Relaxed structures from a DFT study of La on B's site in BN (P63/mmc)

They can include metastable forms and reference structures, such as a clean host or a free molecule. Learned potentials proposed many of the starting structures, and made any amorphous part.

A periodic cell (B47LaN48, charge +1, atomic moments summing to 0.8 μB), relaxed in r2SCAN+rVV10:
96
Lattice="3.7508 -6.4965 6.5286 -7.5016 0 6.5286 -5.001 -8.662 0" pbc="T T T"
B -1.228 -5.055 1.714
N -1.234 -3.607 1.71
B 0.011 -2.871 1.696
N -3.741 -3.622 1.791
B -2.492 -2.902 1.779
N 0.01 -1.413 1.844
B -2.419 -7.248 1.944
N -2.468 -5.785 1.868
N -5 -5.679 1.936
B -3.712 -5.058 1.934
N -2.523 -1.474 1.864
B -3.682 -9.397 1.98
B -1.291 -0.736 2.033
N -6.384 -7.986 2.127
N -3.605 -7.987 2.067
B -3.775 -12.281 4.747
N -2.513 -11.569 4.731
N 1.243 -5.069 4.664
B -0.018 -5.791 4.825
B -5.009 -1.461 4.835
N -5.011 -11.569 4.906
B -2.517 -10.116 4.882
N -8.773 -9.394 4.91
N -1.266 -9.399 4.9
B -8.764 -7.954 4.872
B -1.27 -7.952 4.929
N -0.013 -7.231 4.862
B -7.523 -5.785 4.943
N -1.257 -5.07 4.927
B -6.269 -3.624 4.9
B -1.265 -3.627 4.938
N -5.02 -2.898 4.913
B -7.516 -10.12 4.973
B -5.015 -10.122 4.975
N -6.266 -9.402 5.009
N -3.763 -9.404 4.978
B -6.269 -7.955 4.993
B -3.77 -7.953 4.987
N -7.527 -7.227 4.98
N -5.02 -7.234 5.024
N -2.514 -7.232 4.984
B -5.017 -5.795 4.986
B -2.514 -5.79 4.971
N -6.27 -5.065 4.959
N -3.766 -5.066 4.971
B -3.764 -3.623 4.958
N -2.513 -2.901 4.97
La -1.277 -13.962 6.934
B -4.991 -7.226 8.038
N -5.002 -5.779 8.024
N -2.507 -5.797 8.028
B -3.75 -5.066 8.005
N -3.742 -3.625 8.036
N -6.252 -12.289 8.1
B -7.493 -11.562 8.068
N -7.48 -10.124 8.117
N -4.994 -10.126 8.131
B -6.236 -9.397 8.101
B -3.755 -9.395 8.147
N -6.227 -7.953 8.089
N -3.749 -7.956 8.069
B -2.501 -7.242 8.07
N -7.486 -5.776 8.14
B -1.267 -5.071 8.114
B -6.248 -5.048 8.073
N -6.245 -3.6 8.124
B -4.981 -2.899 8.144
B -5.006 -11.568 8.19
B -8.715 -9.4 8.247
N -1.259 -7.971 8.166
B -7.463 -7.224 8.161
N -9.959 -10.139 8.322
N -2.513 -10.117 8.27
B -1.252 -9.408 8.257
N -8.683 -7.957 8.297
B -0.02 -7.245 8.285
N -0.048 -5.801 8.276
N -3.769 -12.29 8.376
B -2.532 -11.55 8.445
B -3.817 -13.749 8.49
N -3.766 -5.055 10.849
B -7.497 -14.455 10.97
B -8.77 -12.254 11.021
B -5.038 -5.794 10.953
N -6.276 -13.732 11.223
N -7.521 -11.564 11.22
B -3.766 -7.962 11.201
N -5.017 -7.225 11.168
N -2.515 -7.223 11.189
B -6.264 -12.28 11.26
B -7.523 -10.112 11.35
B -6.277 -7.955 11.317
N -5.028 -11.561 11.402
B -5.019 -10.117 11.376
N -6.268 -9.395 11.372
N -3.769 -9.389 11.358

A periodic cell (B47LaN48, charge -1, atomic moments summing to 0.5 μB), relaxed in r2SCAN+rVV10:
96
Lattice="3.7508 -6.4965 6.5286 -7.5016 0 6.5286 -5.001 -8.662 0" pbc="T T T"
B -0.014 -2.874 1.617
N -0.007 -1.44 1.569
B -1.274 -0.697 1.573
B -3.734 -9.378 1.654
N -3.665 -7.988 1.746
N -1.265 -3.607 1.728
N -2.519 -1.444 1.694
B -1.284 -5.051 1.784
B -2.509 -2.866 1.804
B -2.493 -7.254 1.899
N -2.539 -5.766 1.974
N -3.75 -3.553 2.011
B -3.784 -4.98 2.265
N -5.03 -5.599 2.497
B -3.763 -12.253 4.729
N -2.512 -11.537 4.661
N 1.251 -5.042 4.704
B -2.512 -10.096 4.815
N -1.259 -9.371 4.845
N -5.006 -11.536 4.875
B -5.008 -10.089 4.913
N -8.764 -9.372 4.904
N -3.757 -9.373 4.924
B -8.763 -7.93 4.858
B -1.259 -7.929 4.92
N -0.004 -7.204 4.891
B -0.001 -5.762 4.868
B -5.011 -1.441 4.879
B -7.509 -10.091 4.955
N -6.259 -9.37 4.956
B -6.256 -7.925 4.975
B -3.763 -7.926 4.976
N -7.517 -7.209 4.955
N -5.01 -7.21 5.043
N -2.506 -7.206 4.994
B -7.512 -5.765 4.98
B -5.01 -5.765 5.005
B -2.503 -5.762 5.027
N -1.247 -5.038 4.975
B -6.264 -3.603 5.012
B -3.757 -3.598 5.043
B -1.255 -3.594 4.955
N -5.012 -2.877 5.006
N -2.505 -2.872 5.003
N -6.27 -5.041 5.076
N -3.75 -5.038 5.081
La -1.143 -13.093 6.926
N -2.602 -14.465 7.987
B -3.766 -5.052 8.045
N -3.749 -3.612 8.025
N -6.244 -12.264 8.123
B -7.497 -11.549 8.082
N -7.496 -10.109 8.134
N -3.763 -7.92 8.137
B -5.011 -7.208 8.105
B -2.51 -7.207 8.142
N -5.022 -5.768 8.071
N -2.517 -5.767 8.077
B -6.277 -5.048 8.112
B -1.267 -5.047 8.146
N -6.263 -3.61 8.106
B -5.001 -2.896 8.088
B -3.761 -13.731 8.229
B -4.983 -11.546 8.227
N -9.986 -10.133 8.17
N -5 -10.099 8.213
B -8.749 -9.39 8.211
B -6.251 -9.383 8.164
N -6.249 -7.939 8.157
N -1.265 -7.921 8.232
B -7.498 -7.22 8.235
B -0.01 -7.206 8.221
N -7.526 -5.773 8.201
N -0.04 -5.766 8.233
B -3.762 -9.354 8.259
N -8.719 -7.949 8.339
N -3.729 -12.255 8.368
B -1.261 -9.347 8.431
N -2.528 -10.041 8.47
B -2.502 -11.476 8.7
B -8.763 -12.267 10.949
N -3.76 -5.071 10.872
B -7.514 -14.458 11.078
B -5.014 -5.79 11.071
N -6.271 -13.707 11.243
B -6.255 -12.255 11.25
N -7.505 -11.535 11.16
N -5.009 -7.223 11.222
N -2.509 -7.228 11.238
B -7.511 -10.098 11.327
B -3.761 -7.947 11.298
N -5.015 -11.541 11.422
B -5.013 -10.097 11.431
N -6.261 -9.375 11.401
B -6.261 -7.933 11.361
N -3.763 -9.378 11.456

A periodic cell (B47LaN48, charge -1, atomic moments summing to 0.6 μB), relaxed in r2SCAN+rVV10:
96
Lattice="3.7508 -6.4965 6.5286 -7.5016 0 6.5286 -5.001 -8.662 0" pbc="T T T"
B 0.008 -2.874 1.64
B -1.256 -5.056 1.723
N -1.242 -3.609 1.674
B -2.493 -2.876 1.717
N -2.511 -1.454 1.71
N 0.015 -1.436 1.732
N -3.736 -3.568 1.81
B -1.272 -0.713 1.828
B -3.694 -9.401 1.853
N -2.498 -5.775 1.905
N -6.347 -7.993 1.974
N -3.611 -8.022 2.035
B -2.448 -7.255 1.956
B -3.758 -4.994 2.043
N -5.005 -5.602 2.237
B -3.78 -12.287 4.719
N -2.511 -11.566 4.677
N 1.215 -5.055 4.688
N -5.017 -11.557 4.849
B -2.516 -10.119 4.821
N -1.264 -9.398 4.85
B -8.762 -7.949 4.846
B -0.015 -5.779 4.819
B -5.018 -1.451 4.841
B -7.514 -10.114 4.925
B -5.016 -10.114 4.903
N -8.769 -9.39 4.877
N -6.266 -9.393 4.944
N -3.762 -9.401 4.92
B -3.766 -7.95 4.936
B -6.26 -7.947 4.938
B -1.263 -7.948 4.903
N -7.521 -7.228 4.944
N -0.014 -7.229 4.861
B -7.515 -5.786 4.948
N -1.266 -5.059 4.91
B -6.267 -3.622 4.939
B -1.266 -3.618 4.904
N -5.019 -2.891 4.933
N -2.516 -2.894 4.946
N -5.013 -7.23 4.991
N -2.512 -7.228 4.958
B -5.016 -5.789 4.966
B -2.515 -5.783 4.961
N -6.27 -5.062 4.999
N -3.763 -5.059 4.999
B -3.767 -3.618 4.967
La -1.166 -13.57 6.997
N -5.002 -5.768 8.029
N -2.502 -5.771 8.027
B -3.75 -5.055 8.017
N -3.731 -3.616 8.028
N -6.233 -12.268 8.092
B -7.48 -11.551 8.06
N -7.475 -10.112 8.103
N -4.986 -10.102 8.139
B -6.231 -9.383 8.106
N -6.228 -7.939 8.097
N -3.747 -7.922 8.069
N -1.251 -7.926 8.13
B -4.992 -7.206 8.057
B -2.496 -7.211 8.065
B -1.254 -5.051 8.105
B -6.253 -5.048 8.087
N -6.242 -3.607 8.099
B -4.98 -2.9 8.099
B -4.973 -11.55 8.178
N -9.957 -10.142 8.222
B -8.722 -9.393 8.208
B -3.748 -9.358 8.162
B -7.471 -7.219 8.178
B 0.001 -7.213 8.197
N -7.498 -5.773 8.155
N -0.032 -5.771 8.232
N -3.731 -12.263 8.341
N -2.511 -10.05 8.308
B -1.245 -9.358 8.264
N -8.689 -7.951 8.3
B -3.766 -13.741 8.396
B -2.486 -11.483 8.533
N -3.755 -5.061 10.885
B -7.504 -14.45 11.024
B -8.761 -12.275 10.992
N -6.267 -13.722 11.23
N -7.514 -11.562 11.19
N -5.019 -7.252 11.224
N -2.518 -7.225 11.223
B -5.007 -5.781 11.248
B -6.256 -12.276 11.262
B -7.517 -10.114 11.322
B -6.263 -7.952 11.331
B -3.778 -7.961 11.268
N -5.018 -11.561 11.416
B -5.018 -10.117 11.402
N -6.269 -9.401 11.373
N -3.766 -9.398 11.4

A periodic cell (B47LaN48, charge -2, atomic moments summing to 1.1 μB), relaxed in r2SCAN+rVV10:
96
Lattice="3.7508 -6.4965 6.5286 -7.5016 0 6.5286 -5.001 -8.662 0" pbc="T T T"
B -0.005 -2.886 1.63
B -3.728 -9.382 1.707
N -1.254 -3.624 1.704
B -2.51 -2.9 1.727
N -2.522 -1.472 1.697
N 0 -1.451 1.651
B -1.273 -0.715 1.713
N -6.347 -7.988 1.788
N -3.655 -7.991 1.8
B -1.266 -5.07 1.776
N -3.755 -3.605 1.835
B -2.475 -7.265 1.903
N -2.501 -5.784 2.007
B -3.756 -5.01 2.22
N -5.009 -5.549 2.743
B -5.01 -5.765 4.357
N -2.51 -11.553 4.68
N 1.232 -5.049 4.736
B -3.77 -12.271 4.75
B -2.515 -10.108 4.819
B -3.777 -7.933 4.841
N -5.009 -7.232 4.772
N -5.007 -11.549 4.894
B -5.01 -10.102 4.911
N -8.764 -9.385 4.906
N -3.758 -9.391 4.904
N -1.261 -9.386 4.851
B -8.755 -7.939 4.862
B -6.241 -7.933 4.853
B -1.265 -7.937 4.894
N -7.512 -7.221 4.888
N -2.509 -7.22 4.892
N -0.009 -7.218 4.898
B -7.5 -5.771 4.901
B -2.517 -5.768 4.919
B -0.007 -5.77 4.874
N -6.275 -5.053 4.864
N -3.741 -5.048 4.863
B -6.265 -3.631 4.913
B -3.755 -3.627 4.937
N -5.01 -2.894 4.909
B -5.013 -1.456 4.87
B -7.507 -10.104 4.958
N -6.259 -9.387 4.95
N -1.251 -5.051 4.961
B -1.258 -3.61 4.954
N -2.504 -2.884 4.994
La -1.25 -13.168 7.002
B -5.002 -7.227 8.048
N -5.015 -5.787 8.027
N -2.519 -5.79 8.041
B -3.765 -5.071 8.01
N -3.747 -3.629 8.024
N -6.249 -12.288 8.142
B -7.495 -11.568 8.082
N -7.491 -10.127 8.127
B -6.243 -9.403 8.138
N -6.24 -7.958 8.111
N -3.758 -7.949 8.066
B -2.509 -7.231 8.077
B -6.264 -5.064 8.078
B -1.273 -5.072 8.149
N -6.255 -3.622 8.095
B -4.997 -2.908 8.084
N -9.981 -10.143 8.182
N -4.999 -10.123 8.198
B -8.741 -9.404 8.2
B -3.752 -9.387 8.19
N -1.263 -7.95 8.152
B -7.484 -7.235 8.197
B -0.012 -7.233 8.207
N -7.51 -5.789 8.174
B -4.987 -11.573 8.267
N -2.516 -10.082 8.345
B -1.259 -9.382 8.299
N -8.705 -7.964 8.31
N -0.051 -5.793 8.267
B -3.781 -13.759 8.395
N -3.752 -12.285 8.477
B -2.485 -11.513 8.662
N -8.759 -13.727 10.941
B -8.757 -12.274 10.999
B -7.512 -14.448 11.181
N -7.509 -11.549 11.212
B -5 -5.776 11.237
N -6.26 -13.711 11.286
B -6.251 -12.268 11.302
N -5.01 -7.23 11.312
N -2.512 -7.232 11.293
B -7.513 -10.106 11.354
N -6.266 -9.386 11.433
B -3.763 -7.953 11.352
B -6.259 -7.94 11.401
N -5.018 -11.55 11.455
B -5.013 -10.108 11.456
N -3.766 -9.387 11.465

A periodic cell (B47LaN48, charge -4), relaxed in r2SCAN+rVV10:
96
Lattice="3.7508 -6.4965 6.5286 -7.5016 0 6.5286 -5.001 -8.662 0" pbc="T T T"
B -0.007 -2.879 1.635
B -3.725 -9.366 1.694
N -1.251 -3.621 1.718
B -2.518 -2.898 1.728
N -2.521 -1.468 1.694
N 0 -1.444 1.655
B -1.276 -0.694 1.726
N -6.347 -7.979 1.839
N -3.65 -7.987 1.805
B -1.265 -5.073 1.792
N -3.755 -3.601 1.815
B -2.475 -7.265 1.896
N -2.48 -5.791 2.007
B -3.789 -5.056 2.089
N -5.008 -5.567 2.73
B -5.009 -5.761 4.303
B -3.771 -12.275 4.744
N -2.517 -11.552 4.657
N 1.22 -5.047 4.726
B -2.515 -10.118 4.825
N -1.263 -9.386 4.843
B -6.239 -7.931 4.842
B -3.777 -7.935 4.836
N -5.006 -7.236 4.754
N -3.74 -5.048 4.84
N -5.01 -11.547 4.891
B -5.01 -10.103 4.914
N -8.764 -9.385 4.912
N -3.76 -9.393 4.915
B -8.757 -7.931 4.86
B -1.264 -7.939 4.89
N -7.506 -7.22 4.889
N -2.51 -7.22 4.891
N -0.011 -7.219 4.9
B -7.496 -5.768 4.891
B -2.518 -5.767 4.893
B -0.003 -5.766 4.859
N -6.272 -5.055 4.852
N -1.254 -5.049 4.939
B -6.265 -3.638 4.908
B -3.756 -3.63 4.918
B -1.259 -3.609 4.941
N -5.008 -2.9 4.909
B -5.023 -1.457 4.876
B -7.511 -10.101 4.957
N -6.259 -9.387 4.952
N -2.503 -2.883 4.984
La -1.277 -13.095 6.905
N -5.014 -5.785 8.036
N -2.521 -5.787 8.041
B -3.764 -5.068 8.018
N -3.748 -3.626 7.986
N -6.254 -12.289 8.141
B -7.496 -11.572 8.066
N -7.487 -10.128 8.113
B -6.237 -9.406 8.144
N -6.238 -7.959 8.116
N -3.76 -7.944 8.088
B -5 -7.224 8.068
B -2.51 -7.227 8.09
B -6.262 -5.063 8.094
N -6.254 -3.619 8.092
B -4.996 -2.904 8.06
N -9.977 -10.141 8.156
N -4.999 -10.123 8.22
B -8.737 -9.404 8.179
B -3.744 -9.387 8.218
N -1.267 -7.946 8.157
B -7.481 -7.237 8.196
B -0.015 -7.232 8.205
N -7.503 -5.789 8.187
B -1.275 -5.073 8.157
B -4.989 -11.581 8.293
N -2.518 -10.081 8.344
B -1.261 -9.386 8.3
N -8.7 -7.966 8.289
N -0.054 -5.795 8.263
B -3.779 -13.759 8.412
N -3.773 -12.29 8.497
B -2.46 -11.554 8.562
N -8.76 -13.725 10.923
B -8.755 -12.291 10.968
N -7.503 -11.549 11.193
B -7.541 -14.429 11.348
N -6.247 -13.706 11.3
B -6.247 -12.271 11.305
N -2.513 -7.244 11.339
B -7.512 -10.118 11.363
B -3.763 -7.957 11.383
B -6.251 -7.941 11.416
N -5.009 -7.239 11.359
B -4.975 -5.756 11.386
N -5.013 -11.548 11.464
B -5.011 -10.111 11.471
N -6.266 -9.391 11.45
N -3.765 -9.397 11.479

A periodic cell (B47LaN48, charge -3, atomic moments summing to 0.6 μB), relaxed in r2SCAN+rVV10:
96
Lattice="3.7508 -6.4965 6.5286 -7.5016 0 6.5286 -5.001 -8.662 0" pbc="T T T"
B 0.007 -2.877 1.614
N 0.012 -1.444 1.633
B -3.713 -9.37 1.675
N -1.243 -3.618 1.696
B -2.5 -2.887 1.729
N -2.508 -1.46 1.682
B -1.26 -0.696 1.701
N -6.333 -7.977 1.797
N -3.64 -7.986 1.77
B -1.259 -5.065 1.76
B -2.469 -7.261 1.878
N -3.742 -3.584 1.864
N -2.495 -5.778 1.972
B -3.761 -5.009 2.191
N -4.991 -5.566 2.745
B -5.012 -5.774 4.338
N -2.52 -11.559 4.667
B -3.772 -12.28 4.753
B -2.519 -10.123 4.827
N -1.267 -9.391 4.841
B -6.245 -7.944 4.849
B -3.782 -7.945 4.847
N -5.013 -7.246 4.766
N 1.232 -5.058 4.752
N -5.012 -11.559 4.893
B -5.015 -10.112 4.912
N -8.771 -9.399 4.901
N -6.265 -9.398 4.946
N -3.764 -9.402 4.912
B -8.765 -7.95 4.858
B -1.269 -7.947 4.892
N -7.518 -7.235 4.885
N -2.514 -7.229 4.899
N -0.011 -7.227 4.901
B -7.505 -5.784 4.889
B -2.521 -5.778 4.923
B -0.007 -5.778 4.88
N -6.281 -5.069 4.859
N -3.744 -5.06 4.87
B -6.27 -3.651 4.908
B -3.76 -3.641 4.94
N -5.015 -2.913 4.915
B -5.023 -1.473 4.858
B -7.515 -10.115 4.954
N -1.254 -5.059 4.962
B -1.262 -3.618 4.953
N -2.509 -2.895 4.989
La -1.255 -13.096 6.932
N -5.001 -5.777 8.019
N -2.503 -5.775 8.033
B -3.749 -5.06 8.001
N -3.731 -3.618 7.982
N -6.231 -12.277 8.131
B -7.478 -11.562 8.059
N -9.965 -10.138 8.148
N -7.473 -10.12 8.109
B -6.223 -9.397 8.134
N -6.226 -7.951 8.107
N -3.745 -7.932 8.08
B -4.988 -7.216 8.052
B -2.496 -7.215 8.085
B -6.251 -5.058 8.069
B -1.256 -5.061 8.144
N -6.242 -3.616 8.075
B -4.981 -2.901 8.052
N -4.98 -10.114 8.203
B -8.724 -9.399 8.174
B -3.731 -9.371 8.22
N -1.252 -7.931 8.166
B -7.472 -7.231 8.183
B 0 -7.219 8.203
N -7.498 -5.783 8.165
B -4.964 -11.567 8.265
B -1.248 -9.362 8.337
N -8.693 -7.958 8.282
N -0.035 -5.782 8.257
B -3.761 -13.747 8.387
N -2.501 -10.057 8.383
N -3.733 -12.276 8.456
B -2.436 -11.517 8.585
N -3.758 -5.073 10.916
B -8.764 -12.294 10.974
B -7.535 -14.467 11.222
N -7.511 -11.556 11.196
N -6.268 -13.725 11.295
B -6.259 -12.282 11.294
B -3.768 -7.978 11.335
N -5.011 -7.253 11.303
N -2.519 -7.259 11.281
B -4.987 -5.79 11.292
N -5.024 -11.565 11.449
B -7.519 -10.123 11.357
N -6.27 -9.4 11.436
B -6.26 -7.954 11.396
B -5.019 -10.124 11.455
N -3.771 -9.411 11.462

A periodic cell (B47LaN48, charge -1, atomic moments summing to 0.5 μB), relaxed in r2SCAN+rVV10:
96
Lattice="3.7508 -6.4965 6.5286 -7.5016 0 6.5286 -5.001 -8.662 0" pbc="T T T"
B -0.007 -2.896 1.612
N -0.002 -1.461 1.631
B -3.728 -9.4 1.701
N -6.344 -7.991 1.729
B -1.277 -5.072 1.745
N -1.261 -3.63 1.685
B -2.508 -2.896 1.733
N -2.519 -1.471 1.676
B -1.27 -0.726 1.683
N -3.658 -8.007 1.804
B -2.481 -7.274 1.906
N -3.754 -3.593 1.903
N -2.537 -5.784 1.967
B -3.751 -4.981 2.294
N -5.012 -5.553 2.761
B -5.013 -5.769 4.399
N -2.508 -11.549 4.688
B -3.764 -12.264 4.762
B -2.514 -10.1 4.827
N -5.01 -7.23 4.801
N 1.258 -5.053 4.76
N -5.001 -11.55 4.902
B -5.008 -10.1 4.917
N -8.764 -9.386 4.907
N -3.755 -9.388 4.913
N -1.26 -9.381 4.853
B -8.757 -7.942 4.87
B -6.242 -7.933 4.872
B -3.777 -7.931 4.863
B -1.266 -7.933 4.9
N -7.517 -7.221 4.896
N -2.507 -7.216 4.908
N -0.005 -7.213 4.896
B -7.507 -5.772 4.913
B -2.512 -5.767 4.942
B -0.004 -5.772 4.894
N -6.282 -5.05 4.88
N -3.738 -5.046 4.878
B -6.267 -3.628 4.922
N -5.011 -2.895 4.919
B -5.008 -1.459 4.86
B -7.505 -10.104 4.962
N -6.257 -9.386 4.954
N -1.243 -5.05 4.98
B -3.753 -3.623 4.954
B -1.254 -3.607 4.966
N -2.501 -2.884 5.001
La -1.218 -13.177 7.045
B -5.004 -7.23 8.038
N -5.017 -5.79 8.023
N -2.515 -5.79 8.044
B -3.763 -5.074 8.003
N -3.744 -3.634 8.026
N -6.239 -12.286 8.14
B -7.492 -11.569 8.08
N -7.491 -10.129 8.124
B -6.245 -9.404 8.13
N -6.243 -7.96 8.106
N -3.756 -7.946 8.066
B -2.506 -7.23 8.082
B -6.269 -5.07 8.062
B -1.268 -5.069 8.146
N -6.258 -3.63 8.084
B -4.996 -2.916 8.078
B -4.979 -11.567 8.249
N -9.982 -10.152 8.177
N -4.995 -10.123 8.188
B -8.744 -9.408 8.196
B -3.755 -9.38 8.203
N -1.26 -7.946 8.167
B -7.489 -7.24 8.187
B -0.008 -7.229 8.204
N -7.522 -5.793 8.158
N -8.711 -7.966 8.306
N -0.043 -5.788 8.259
B -3.772 -13.757 8.37
N -2.517 -10.068 8.412
B -1.258 -9.369 8.355
N -3.723 -12.276 8.45
B -2.498 -11.478 8.744
N -8.76 -13.73 10.94
B -8.766 -12.27 11.009
B -7.509 -14.464 11.135
B -5.016 -5.797 11.103
N -7.517 -11.549 11.219
N -5.01 -7.227 11.242
N -2.51 -7.237 11.246
N -6.275 -13.717 11.3
B -6.259 -12.269 11.301
B -3.761 -7.956 11.306
N -5.026 -11.551 11.449
B -7.517 -10.102 11.351
B -5.016 -10.107 11.442
N -6.267 -9.383 11.415
B -6.264 -7.941 11.374
N -3.769 -9.384 11.45

A periodic cell (B99LaN100), relaxed in r2SCAN+rVV10:
200
Lattice="12.5026 0 0 6.2513 10.8276 0 0 0 13.0573" pbc="T T T"
N 1.382 0.645 1.142
N 11.12 0.648 1.164
N 12.499 3.04 1.172
B 2.545 1.412 1.303
B 9.956 1.413 1.314
B 11.253 3.663 1.319
B 13.746 3.664 1.31
B 7.55 10.082 1.298
B 17.452 10.083 1.3
N 2.491 2.882 1.44
N 6.25 9.393 1.431
N 3.794 0.713 1.488
N 8.704 0.713 1.48
N 10.007 2.882 1.451
N 11.235 5.097 1.491
N 13.765 5.097 1.478
B 12.5 5.794 1.531
N 8.78 9.348 1.483
N 16.221 9.348 1.463
B 10.015 10.097 1.535
B 14.986 10.097 1.52
B 5.012 1.444 1.606
B 7.486 1.443 1.605
N 4.998 2.89 1.639
N 7.5 2.889 1.641
B 3.74 3.604 1.581
B 8.758 3.604 1.59
N 3.75 5.052 1.624
N 8.748 5.052 1.642
B 4.999 5.776 1.65
B 9.993 5.787 1.606
B 15.007 5.788 1.588
N 5 7.219 1.617
N 7.497 7.219 1.632
N 12.501 7.228 1.644
N 15 7.221 1.641
B 6.249 7.95 1.572
B 8.757 7.928 1.603
B 13.75 7.941 1.641
B 16.243 7.928 1.581
N 13.744 9.38 1.639
N 6.249 0.72 1.669
B 6.249 3.611 1.663
N 6.249 5.054 1.677
B 7.498 5.775 1.661
N 10.002 7.221 1.667
B 11.252 7.942 1.656
N 11.257 9.381 1.654
B 12.501 10.104 1.655
La 12.514 1.428 2.7
B 6.253 0.722 4.901
N 4.999 1.444 4.926
N 7.506 1.444 4.923
B 5.003 2.888 4.926
B 7.503 2.887 4.923
N 6.253 3.609 4.901
B 3.751 5.055 4.926
B 6.252 5.054 4.898
B 8.754 5.054 4.923
N 5.001 5.776 4.902
N 7.504 5.776 4.9
N 10.005 5.774 4.923
N 15.001 5.774 4.925
B 5.001 7.22 4.924
B 7.504 7.22 4.924
B 10.004 7.22 4.899
B 12.504 7.221 4.899
B 15.003 7.22 4.9
N 8.752 7.944 4.924
N 11.253 7.942 4.89
N 13.754 7.942 4.891
N 16.255 7.945 4.923
B 11.255 9.385 4.9
B 13.753 9.385 4.898
N 12.504 10.107 4.891
B 3.755 0.72 4.996
B 8.75 0.72 4.992
N 3.748 3.608 4.967
N 8.757 3.608 4.963
B 11.254 5.058 4.993
B 13.753 5.058 4.994
N 12.503 5.774 4.955
N 6.252 7.945 4.965
B 8.757 9.383 4.995
B 16.25 9.384 4.991
N 10.001 10.108 4.956
N 15.006 10.108 4.952
N 2.497 1.443 5.131
N 10.008 1.443 5.126
B 2.508 2.892 5.093
B 9.997 2.892 5.088
N 11.257 3.607 5.128
N 13.75 3.607 5.129
B 6.252 9.377 5.09
N 7.502 10.111 5.13
N 17.506 10.111 5.126
B 1.267 0.714 5.317
B 11.238 0.714 5.313
B 12.503 2.906 5.315
N 12.503 1.444 5.431
N 3.755 0.724 8.208
N 6.255 0.721 8.171
N 8.753 0.721 8.207
B 2.505 1.446 8.25
B 5.006 1.444 8.19
B 7.504 1.444 8.188
B 10.002 1.445 8.247
N 2.504 2.89 8.233
N 5.005 2.887 8.182
N 7.505 2.887 8.18
N 10.004 2.889 8.229
B 3.756 3.61 8.204
B 6.255 3.608 8.176
B 8.753 3.611 8.199
B 11.253 3.614 8.249
N 3.754 5.053 8.183
N 6.255 5.052 8.167
N 8.754 5.054 8.179
N 11.254 5.057 8.209
N 13.754 5.056 8.21
B 5.005 5.773 8.175
B 7.503 5.775 8.173
B 10.003 5.778 8.188
B 12.504 5.778 8.201
B 15.007 5.775 8.191
N 5.004 7.217 8.178
N 7.505 7.219 8.177
N 10.005 7.221 8.171
N 12.505 7.221 8.169
N 15.006 7.218 8.172
B 6.254 7.938 8.197
B 8.754 7.941 8.187
B 11.255 7.942 8.17
B 13.756 7.94 8.171
B 16.257 7.938 8.187
N 6.254 9.383 8.226
N 8.756 9.385 8.207
N 11.256 9.386 8.168
N 13.756 9.383 8.167
N 16.256 9.382 8.204
B 7.505 10.105 8.247
B 10.006 10.107 8.2
B 12.506 10.106 8.169
B 15.006 10.104 8.197
B 17.505 10.104 8.245
N 1.254 0.723 8.265
N 11.253 0.721 8.264
B 12.504 1.446 8.287
N 12.504 2.892 8.268
B 13.756 3.613 8.251
N 2.505 1.445 11.349
N 10.003 1.445 11.348
N 12.505 1.444 11.328
N 7.504 10.104 11.345
N 17.507 10.104 11.343
B 1.249 0.725 11.37
B 3.752 0.723 11.38
B 6.254 0.723 11.405
B 8.756 0.723 11.379
B 11.259 0.725 11.368
N 5.004 1.444 11.395
N 7.504 1.444 11.396
B 2.503 2.887 11.365
B 5.004 2.887 11.403
B 7.505 2.888 11.405
B 10.005 2.887 11.366
B 12.505 2.883 11.373
N 3.755 3.61 11.388
N 6.254 3.609 11.418
N 8.753 3.61 11.391
N 11.253 3.61 11.353
N 13.757 3.61 11.352
B 3.754 5.052 11.4
B 6.254 5.053 11.42
B 8.754 5.053 11.405
B 11.255 5.051 11.381
B 13.756 5.051 11.38
N 5.004 5.774 11.411
N 7.504 5.775 11.415
N 10.004 5.775 11.396
N 12.506 5.774 11.386
N 15.007 5.774 11.39
B 5.005 7.218 11.395
B 7.504 7.218 11.398
B 10.004 7.218 11.405
B 12.506 7.218 11.408
B 15.007 7.218 11.398
N 6.254 7.939 11.38
N 8.754 7.94 11.392
N 11.255 7.94 11.413
N 13.756 7.94 11.408
N 16.257 7.939 11.384
B 6.254 9.385 11.358
B 8.753 9.385 11.378
B 11.254 9.385 11.41
B 13.757 9.384 11.406
B 16.259 9.385 11.373
N 10.004 10.106 11.386
N 12.505 10.106 11.413
N 15.006 10.105 11.38
